Crystal record: In2Ga2Te3Se3 (Cm)

This crystal was derived from InGaS3 (Cmc21) by replacing 50% of the S by Te in an ordered pattern, then replacing S by Se.

We optimised the atoms and lattice with plane-wave r2SCAN+D3(BJ) in VASP, keeping the symmetry. We then ran G0W0@r2SCAN (VASP) on the result.

Computing times, on virtual CPUs of a shared Intel Xeon server
Method | k-points | One run
r2SCAN+D3(BJ) (VASP) | 6×4×6 | not given
r2SCAN+D3(BJ) (GPAW) | 6×4×6 | 12 min on 8 CPUs
r2SCAN (GPAW) | 6×4×6 | 14 min on 4 CPUs
PBE0 (VASP) | 3×2×3 | not given
HSE06+D3(BJ) (VASP) | 3×2×3 | not given
G0W0@r2SCAN (VASP) | 3×2×3 | not given
evGW@r2SCAN (VASP) | 2×2×2 | not given
One run is the wall time to compute the 10-atom cell from scratch, at fixed geometry with those k-points, plus any analysis of its bands, orbitals and charges, which differs between methods.

The G0W0@r2SCAN gap is rough, as its basis and k-mesh aren't fully converged. Spin-orbit coupling is left out of the properties listed below, though the crystal holds Te.

The crystal is monoclinic (Cm). Its primitive cell in JSON:
{"lattice_angstrom": [[4.0674, 0.0, 0.0], [0.0, 0.3699, 6.7812], [2.0337, -10.4778, -0.5611]], "species": ["Se", "Se", "Se", "Te", "Te", "Te", "Ga", "Ga", "In", "In"], "fractional": [[0.07, 0.2447, 0.8599], [0.9332, 0.6621, 0.1336], [0.7217, 0.2514, 0.5567], [0.272, 0.7435, 0.456], [0.4075, 0.1504, 0.185], [0.5919, 0.7331, 0.8163], [0.3846, 0.5313, 0.2308], [0.6225, 0.0908, 0.7549], [0.1623, 0.503, 0.6754], [0.8342, 0.9808, 0.3315]]}

Band gap (eV): r2SCAN+D3(BJ) gives 0.70, G0W0@r2SCAN gives 1.16
Formation energy (eV/atom): r2SCAN+D3(BJ) gives −0.505
Volume per atom (Å³): r2SCAN+D3(BJ) gives 28.82
Harmonic-mean electron mass (m_e): r2SCAN+D3(BJ) gives 0.132

In r2SCAN+D3(BJ) the gap is nearly direct; the valence edge is mainly Te p. evGW@r2SCAN tends to overestimate gaps. The self-consistent evGW@r2SCAN in the program VASP gives a band gap of 1.26 eV. Rev-vdW-DF2 in the program VASP disagrees on the band gap, giving 0.16 eV. PBE0 typically makes a semiconductor's gap 0.5 eV too wide. The hybrid PBE0 in the program VASP disagrees on the band gap, giving 1.67 eV.

At 0 K, the machine-learned potential PET-OMat-S+D3(BJ) finds no imaginary vibration in a supercell of 80 atoms.